Relaxed structures: Co3PtNi2

Films of Co3PtNi2 with (001) faces were cut to different thicknesses. Each has the bulk's composition, and bare surfaces. The in-plane lattice was held at the bulk's, and all atoms relaxed.

Co3PtNi2 (I41/amd), spin-polarized, relaxed in r2SCAN:
{"group": "I4_1/amd", "origin": 2, "cell": {"a": 3.663, "c": 20.699}, "sites": [["Co", "4b", 0, 0.25, 0.375], ["Co", "8e", 0, 0.25, 0.0389], ["Ni", "8e", 0, 0.25, 0.2106], ["Pt", "4a", 0, 0.25, 0.875]]}

The (001) surface of Co3PtNi2 (I41/amd), 5.3 Å film, spin-polarized, relaxed in PBEsol:
6
Lattice="3.5888 0 0 0 3.5888 0 0 0 16.6112" pbc="T T F"
Co 0 0 6.564
Ni 1.794 1.794 6.552
Co 1.794 0 8.306
Pt 0 1.794 8.306
Co 1.794 1.794 10.047
Ni 0 0 10.059

The (001) surface of Co3PtNi2 (I41/amd), 5.3 Å film, spin-polarized, relaxed in r2SCAN:
6
Lattice="3.6634 0 0 0 3.6634 0 0 0 16.6112" pbc="T T F"
Co 0 0 6.497
Ni 1.832 1.832 6.575
Co 1.832 0 8.306
Pt 0 1.832 8.306
Ni 0 0 10.036
Co 1.832 1.832 10.114

The (001) surface of Co3PtNi2 (I41/amd), 10.5 Å film, spin-polarized, relaxed in PBEsol:
12
Lattice="3.5888 0 0 0 3.5888 0 0 0 21.8686" pbc="T T F"
Co 0 0 6.563
Ni 1.794 1.794 6.562
Co 1.794 0 8.258
Pt 0 1.794 8.295
Ni 0 0 10.113
Co 1.794 1.794 10.123
Co 0 1.794 11.746
Ni 1.794 0 11.755
Co 0 0 13.611
Pt 1.794 1.794 13.574
Co 1.794 0 15.306
Ni 0 1.794 15.307

The (001) surface of Co3PtNi2 (I41/amd), 10.5 Å film, spin-polarized, relaxed in r2SCAN:
12
Lattice="3.6634 0 0 0 3.6634 0 0 0 21.8686" pbc="T T F"
Co 0 0 6.585
Ni 1.832 1.832 6.622
Co 1.832 0 8.341
Pt 0 1.832 8.329
Ni 0 0 10.119
Co 1.832 1.832 10.137
Ni 1.832 0 11.749
Co 0 1.832 11.731
Co 0 0 13.528
Pt 1.832 1.832 13.54
Ni 0 1.832 15.246
Co 1.832 0 15.284

The (001) surface of Co3PtNi2 (I41/amd), 15.8 Å film, spin-polarized, relaxed in PBEsol:
18
Lattice="3.5888 0 0 0 3.5888 0 0 0 27.1261" pbc="T T F"
Co 0 0 6.566
Ni 1.794 1.794 6.565
Co 1.794 0 8.263
Pt 0 1.794 8.296
Ni 0 0 10.11
Co 1.794 1.794 10.12
Ni 1.794 0 11.759
Co 0 1.794 11.756
Co 0 0 13.563
Pt 1.794 1.794 13.563
Co 1.794 0 15.37
Ni 0 1.794 15.367
Ni 0 0 17.016
Co 1.794 1.794 17.006
Pt 1.794 0 18.83
Co 0 1.794 18.863
Co 0 0 20.56
Ni 1.794 1.794 20.561

The (001) surface of Co3PtNi2 (I41/amd), 15.8 Å film, spin-polarized, relaxed in r2SCAN:
18
Lattice="3.6634 0 0 0 3.6634 0 0 0 27.1261" pbc="T T F"
Co 0 0 6.623
Ni 1.832 1.832 6.665
Co 1.832 0 8.397
Pt 0 1.832 8.366
Ni 0 0 10.16
Co 1.832 1.832 10.176
Ni 1.832 0 11.787
Co 0 1.832 11.783
Co 0 0 13.563
Pt 1.832 1.832 13.563
Co 1.832 0 15.343
Ni 0 1.832 15.339
Ni 0 0 16.966
Co 1.832 1.832 16.951
Co 0 1.832 18.729
Pt 1.832 0 18.76
Co 0 0 20.503
Ni 1.832 1.832 20.461

The (001) surface of Co3PtNi2 (I41/amd), 21.0 Å film, spin-polarized, relaxed in PBEsol:
24
Lattice="3.5888 0 0 0 3.5888 0 0 0 32.3835" pbc="T T F"
Co 0 0 6.56
Ni 1.794 1.794 6.559
Co 1.794 0 8.255
Pt 0 1.794 8.292
Ni 0 0 10.106
Co 1.794 1.794 10.117
Ni 1.794 0 11.755
Co 0 1.794 11.752
Co 0 0 13.562
Pt 1.794 1.794 13.561
Co 1.794 0 15.367
Ni 0 1.794 15.363
Ni 0 0 17.021
Co 1.794 1.794 17.016
Pt 1.794 0 18.822
Co 0 1.794 18.821
Co 0 0 20.631
Ni 1.794 1.794 20.629
Co 1.794 0 22.267
Ni 0 1.794 22.277
Pt 0 0 24.092
Co 1.794 1.794 24.128
Ni 1.794 0 25.825
Co 0 1.794 25.823

The (001) surface of Co3PtNi2 (I41/amd), 21.0 Å film, spin-polarized, relaxed in r2SCAN:
24
Lattice="3.6634 0 0 0 3.6634 0 0 0 32.3835" pbc="T T F"
Co 0 0 6.665
Ni 1.832 1.832 6.708
Co 1.832 0 8.436
Pt 0 1.832 8.409
Ni 0 0 10.201
Co 1.832 1.832 10.221
Ni 1.832 0 11.831
Co 0 1.832 11.823
Co 0 0 13.611
Pt 1.832 1.832 13.604
Co 1.832 0 15.383
Ni 0 1.832 15.379
Ni 0 0 17.004
Co 1.832 1.832 17.001
Pt 1.832 0 18.779
Co 0 1.832 18.773
Co 0 0 20.56
Ni 1.832 1.832 20.552
Co 1.832 0 22.163
Ni 0 1.832 22.183
Co 1.832 1.832 23.948
Pt 0 0 23.974
Ni 1.832 0 25.675
Co 0 1.832 25.719
